Relaxed structures: SiGe

One point defect at a time was put into SiGe: Si vacancy; Ge-on-Si antisite; H interstitial. The perfect cell has 32 atoms. Its lattice was held, and the atoms relaxed.

A neutral Si vacancy in SiGe (Imm2), 32-atom cell, relaxed in PBEsol (GPAW):
31
Lattice="0 -6.7902 -6.8014 0 -6.7902 6.8014 -7.8578 6.7902 0" pbc="T T T"
Ge -7.832 -1.18 -5.545
Si -1.862 -4.582 -4.615
Si -5.893 -2.241 -4.617
Ge -5.893 2.022 -2.507
Ge -1.983 -8.945 -2.157
Ge -5.893 -4.667 -2.213
Ge -1.962 -4.655 -2.165
Ge -5.893 -2.18 -2.189
Ge -1.946 -2.155 -2.157
Si -7.806 1.186 -1.251
Si -3.981 1.186 -1.251
Si -3.96 -7.977 -1.189
Si -7.832 -5.595 -1.158
Si -3.954 -5.595 -1.158
Si -7.855 -1.185 -1.229
Si -3.931 -1.185 -1.229
Ge -0.007 -8.057 1.193
Ge -0.043 -5.543 1.189
Ge -3.922 -1.267 1.193
Ge -3.886 1.247 1.189
Ge -3.955 -7.97 1.256
Ge -7.568 -5.436 1.314
Ge -4.219 -5.436 1.314
Si -1.975 -8.989 2.209
Si -2.067 -4.582 2.186
Si -5.893 -2.189 2.179
Si -1.954 -2.199 2.209
Si -5.893 2.184 2.166
Ge -1.967 -4.655 4.637
Ge -5.893 -2.24 4.597
Si -7.827 -1.186 5.613

A neutral Ge-on-Si antisite in SiGe (Imm2), 32-atom cell, relaxed in PBEsol (GPAW):
32
Lattice="0 -6.7902 -6.8014 0 -6.7902 6.8014 -7.8578 6.7902 0" pbc="T T T"
Si -1.963 -4.578 -4.615
Si -5.893 -2.207 -4.613
Ge -1.958 -8.942 -2.185
Ge -5.893 -4.641 -2.185
Ge -1.961 -4.641 -2.19
Ge -1.971 -2.152 -2.185
Ge -5.893 -2.149 -2.182
Ge -5.893 2.157 -2.153
Si -3.926 -7.982 -1.218
Si -3.923 -5.614 -1.23
Si -0.003 -5.602 -1.204
Si -7.856 -1.181 -1.209
Si -3.93 -1.181 -1.209
Si -3.926 1.188 -1.204
Ge -0.033 -12.358 1.191
Ge -3.924 -8.049 1.209
Ge -0.003 -8.021 1.22
Ge -3.896 -5.568 1.191
Ge -0.001 -5.535 1.221
Ge -0.005 -1.259 1.209
Ge -3.926 -1.231 1.22
Ge -3.927 1.255 1.221
Si -1.961 -9.002 2.188
Ge -5.893 -4.588 2.174
Si -1.965 -4.578 2.186
Si -5.893 -2.173 2.194
Si -1.968 -2.212 2.188
Si -5.893 2.214 2.189
Ge -1.968 -4.641 4.611
Ge -5.893 -2.149 4.619
Si -0.003 -7.982 5.583
Si -0.006 -5.614 5.571

A neutral H interstitial in SiGe (Imm2), 32-atom cell, relaxed in PBEsol (GPAW):
33
Lattice="0 -6.7902 -6.8014 0 -6.7902 6.8014 -7.8578 6.7902 0" pbc="T T T"
Ge -0.001 -7.922 -5.481
Si -2.026 -4.499 -4.717
Si -5.898 -2.129 -4.513
Ge -5.912 -4.754 -2.28
Ge -1.976 -4.754 -2.28
Ge -5.936 2.083 -2.294
Ge -1.978 -9.022 -2.096
Ge -5.902 -2.275 -2.073
Ge -1.986 -2.275 -2.073
Si -3.944 0.822 -1.882
Si -3.944 -5.696 -1.293
Si -0.008 -5.705 -1.303
Si -3.944 -8.06 -1.131
Si -0.008 -8.07 -1.115
Si -0.022 -1.28 -1.115
Si -3.944 -1.363 -1.021
Ge -3.944 1.394 0.926
Ge -0.031 -12.224 1.12
Ge -3.944 -5.448 1.145
Ge -7.857 1.357 1.12
Ge -3.944 -7.935 1.3
Ge -0.029 -7.922 1.321
Ge -3.944 -1.059 1.377
Si -5.932 -4.46 2.082
Si -1.956 -4.46 2.082
Si -5.861 2.291 2.085
Si -1.989 -8.92 2.289
Si -5.91 -2.095 2.273
Si -1.978 -2.095 2.273
H -3.944 -6.514 3.463
Ge -1.952 -4.707 4.508
Ge -5.91 -2.231 4.705
Si -0.022 -5.705 5.498
